Trigonal LiMgN3O6 from first principles

LiMgN3O6 was modelled from CsCaN3O6 (R3) by replacing Ca by Mg, then replacing Cs by Li.

r2SCAN: meta-GGA DFT (our DFT code), gave the structure
HSE06: hybrid DFT (VASP), at the r2SCAN geometry
PBEsol: plane-wave DFT (our DFT code), relaxed for itself

Computing times, on virtual CPUs of a shared AMD EPYC server
Method | k-points | One run
r2SCAN (our DFT code) | 6×6×6 | 35 s on 1 CPU
PBEsol (our DFT code) | 6×6×6 | 32 s on 1 CPU
r2SCAN (our DFT code, second run) | 6×6×6 | 20 s on 1 CPU
TASK (VASP) | 6×6×6 | not given
HSE06 (VASP) | 3×3×3 | not given
PBE0 (our DFT code) | 3×3×3 | 32 s on 1 CPU
HSE06+BSE (VASP) | 7×7×7 | not given
One run is the wall time to compute the 11-atom cell from scratch, at fixed geometry with those k-points, plus any analysis of its bands, orbitals and charges, which differs between methods. The time of a method with +BSE in its name includes its semilocal bands and screening, but not the run whose gap it borrows.

An atom moved by 1.0 Å as the cell relaxed, so its bonds may not be those that it was built with. The cell's proportions changed by 44% as it relaxed.

Trigonal, R3m (No. 160, hexagonal axes), with a = 8.022 Å, c = 6.612 Å
N 9b (0.2009, 0.4018, 0.303)
O 9b (0.1150, 0.2300, 0.239), 9b (0.5440, 0.0879, 0.155)
Mg 3a (0, 0, 0.443)
Li 3a (0, 0, 0.977)

Property | Method and value
Band gap (eV) | r2SCAN gives 2.70, HSE06 gives 4.21, PBEsol gives 2.25
Formation energy (eV/atom) | r2SCAN gives −0.914, PBEsol gives −0.961
Volume per atom (Å³) | r2SCAN gives 11.17, PBEsol gives 11.26
Mean static permittivity | r2SCAN gives 5.2, PBEsol gives 5.5
Bulk modulus (GPa) | PBEsol gives 38

In r2SCAN the gap is direct; the valence edge is mainly O p and N p; the conduction edge is mainly N p and O p. Local-orbital LDA in the program SIESTA disagrees on the formation energy, giving −1.267 eV/atom. The machine-learned potential SevenNet-0 disagrees on the volume per atom, giving 12.14 Å³. Excitons were added by the Bethe-Salpeter equation (HSE06+BSE, in VASP), on r2SCAN bands moved rigidly to the gap of HSE06. In tests, such excitons' binding energies lay 10 to 90% above those of published calculations. The ions are held still. In a polar crystal their screening weakens the real binding, at times severalfold if it is well under 1 eV. HSE06's gap is often 1 to 3 eV too narrow in a wide-gap crystal, and about 1 eV in a thin film, which puts the excitons too low by as much, and an index up to 15% too high. In HSE06+BSE, the lowest direct exciton's binding energy is 3.50 eV and the lowest bright exciton's energy is 3.02 eV. The binding energy counts from the smallest direct gap, and that exciton is dark or weak.

At 0 K, r2SCAN finds no imaginary vibration at the zone centre, though the machine-learned potential SevenNet-0 finds it unstable against strain.